Crystal record: B4N2PSb (R3m)

B4N2PSb was derived from Al4N2PSb (R3m; itself made from AlSb by substitution) by replacing Al by B.

r2SCAN+rVV10: meta-GGA DFT (VASP), gave the structure

Computing times, on virtual CPUs of a shared AMD EPYC server
Method | k-points | One run
r2SCAN+rVV10 (VASP) | 14×14×14 | 4.5 min on 8 CPUs
OFR2 (VASP) | 14×14×14 | 2.3 min on 4 CPUs
One run is the wall time to compute the 8-atom cell from scratch, at fixed geometry with those k-points, plus any analysis of its bands, orbitals and charges, which differs between methods.

A machine-learned potential finds that this structure, once disturbed, distorts and gains at least 322 meV per atom. The formation energy's elemental references include orthorhombic P. The density of states is a broadened average over interpolated bands, and can be 20% or more from the value at the Fermi level itself.

Method | Formation energy (eV/atom) | Volume per atom (Å³) | Density of states at E_F (states/eV per atom)
r2SCAN+rVV10 | 0.075 | 10.67 | 0.14

It has no band gap in r2SCAN+rVV10, and the states at the Fermi level are mainly B p and Sb p.

In r2SCAN+rVV10 it is unstable against its elements.

The crystal is trigonal (R3m). Its primitive cell in fractional coordinates:
a, b, c = 2.863, 2.863, 12.14 Å; α, β, γ = 96.77°, 96.77°, 60°
N 0.3069 0.3069 0.9206
N 0.5835 0.5835 0.7506
B 0.988 0.988 0.964
B 0.2646 0.2646 0.7939
B 0.5424 0.5424 0.6273
B 0.7292 0.7292 0.1876
P 0.0422 0.0422 0.1266
Sb 0.7932 0.7932 0.3795